Relaxed structures: Pt2NiPdGe2Si2

Shear strain was applied to Pt2NiPdGe2Si2 between [100] and [001]. The strain is the decrease of the right angle between them, in hundredths of a radian. Indices refer to the conventional cell of the ordered crystal (Pm). Only the atoms relaxed in the strained cells.

Pt2NiPdGe2Si2 (Pm), relaxed in PBEsol (VASP):
{"group": "Pm", "cell": {"a": 5.491, "b": 3.554, "c": 6.049, "beta": 90.1}, "sites": [["Ge", "1a", 0.2936, 0, 0.8995], ["Ge", "1b", 0.6861, 0.5, 0.0745], ["Ni", "1b", 0, 0.5, 0.7896], ["Pd", "1b", 0.5117, 0.5, 0.6884], ["Pt", "1a", 0.0015, 0, 0.2024], ["Pt", "1a", 0.4994, 0, 0.3229], ["Si", "1a", 0.8297, 0, 0.5917], ["Si", "1b", 0.1782, 0.5, 0.431]]}

Pt2NiPdGe2Si2 (Pm), +2.25% shear strain between [100] and [001], relaxed in PBEsol (VASP):
{"group": "Pm", "cell": {"a": 5.492, "b": 3.553, "c": 6.049, "beta": 91.19}, "sites": [["Ge", "1a", 0.2929, 0, 0.1021], ["Ge", "1b", 0.6857, 0.5, 0.926], ["Ni", "1b", 0.9997, 0.5, 0.2109], ["Pd", "1b", 0.5122, 0.5, 0.3117], ["Pt", "1a", 0.0016, 0, 0.7962], ["Pt", "1a", 0.499, 0, 0.6761], ["Si", "1a", 0.8292, 0, 0.4079], ["Si", "1b", 0.1798, 0.5, 0.5692]]}

Pt2NiPdGe2Si2 (Pm), +4.5% shear strain between [100] and [001], relaxed in PBEsol (VASP):
{"group": "Pm", "cell": {"a": 5.493, "b": 3.553, "c": 6.05, "beta": 92.48}, "sites": [["Ge", "1a", 0.2919, 0, 0.1042], ["Ge", "1b", 0.685, 0.5, 0.9262], ["Ni", "1b", 0.9995, 0.5, 0.2113], ["Pd", "1b", 0.5129, 0.5, 0.312], ["Pt", "1a", 0.0018, 0, 0.7946], ["Pt", "1a", 0.4988, 0, 0.6751], ["Si", "1a", 0.8289, 0, 0.4071], ["Si", "1b", 0.1813, 0.5, 0.5696]]}

Pt2NiPdGe2Si2 (Pm), +6.75% shear strain between [100] and [001], relaxed in PBEsol (VASP):
{"group": "Pm", "cell": {"a": 5.495, "b": 3.553, "c": 6.052, "beta": 93.76}, "sites": [["Ge", "1a", 0.2902, 0, 0.107], ["Ge", "1b", 0.684, 0.5, 0.9263], ["Ni", "1b", 0.9994, 0.5, 0.2116], ["Pd", "1b", 0.5139, 0.5, 0.3123], ["Pt", "1a", 0.0022, 0, 0.7929], ["Pt", "1a", 0.4987, 0, 0.6739], ["Si", "1a", 0.829, 0, 0.4059], ["Si", "1b", 0.1827, 0.5, 0.5702]]}
